Triclinic Ba5Ca3Cd2 from first principles

Ba5Ca3Cd2 was modelled from Ca4Mg (C2/m) by replacing Mg by Cd, then replacing 62.5% of the Ca by Ba in an ordered pattern.

We optimised the atoms and lattice with plane-wave r2SCAN. For comparison we relaxed it with the hybrid HSE06 and PBEsol.

Computing times, on virtual CPUs of a shared AMD EPYC server
Method | k-points | One run
r2SCAN | 5×5×4 | 2.7 min on 2 CPUs
PBEsol | 5×5×4 | 2.9 min on 1 CPU
r2SCAN+D3(BJ) | 5×5×4 | 78 s on 2 CPUs
HISS | 5×5×4 | 1.9 min on 8 CPUs
HSE06 | 5×5×4 | 2 min on 8 CPUs
One run is the wall time to compute the 10-atom cell from scratch, at fixed geometry with those k-points, plus any analysis of its bands, orbitals and charges, which differs between methods.

HSE06 tends to make a metal's bands too wide and its moments too large, so a GGA is often nearer to measurement. The density of states is a broadened average over interpolated bands, and can be 20% or more from the value at the Fermi level itself.

data_Ba5Ca3Cd2
_symmetry_space_group_name_H-M 'P1'
_symmetry_Int_Tables_number 1
_cell_length_a 7.7
_cell_length_b 7.857
_cell_length_c 8.331
_cell_angle_alpha 74.87
_cell_angle_beta 74.15
_cell_angle_gamma 84.37
loop_
_atom_site_label
_atom_site_fract_x
_atom_site_fract_y
_atom_site_fract_z
Cd1 0.0099 0.9789 0.0125
Cd2 0.9997 0.9994 0.4894
Ba1 0.2117 0.6635 0.2852
Ca1 0.1958 0.6778 0.781
Ba2 0.7918 0.3289 0.722
Ba3 0.8069 0.3368 0.2099
Ca2 0.3142 0.1762 0.1272
Ba4 0.3153 0.1905 0.6275
Ba5 0.6742 0.8134 0.8733
Ca3 0.6806 0.8347 0.3719

Formation energy (eV/atom): r2SCAN gives −0.116, HSE06 gives −0.101, PBEsol gives −0.108
Volume per atom (Å³): r2SCAN gives 46.79, HSE06 gives 48.29, PBEsol gives 43.08
Bulk modulus (GPa): HSE06 gives 12, PBEsol gives 14
Density of states within 0.4 eV of E_F (states/eV per atom): r2SCAN gives 1.15, HSE06 gives 1.03, PBEsol gives 1.23
Shear modulus (GPa): HSE06 gives 7, PBEsol gives 8

It has no band gap in r2SCAN. It has none in HISS or HSE06 either.

At 0 K, r2SCAN finds no imaginary vibration at the zone centre. Its r2SCAN energy of mixing from Ca4Cd and Ba4Cd in the I4/m structure is +30 meV/atom.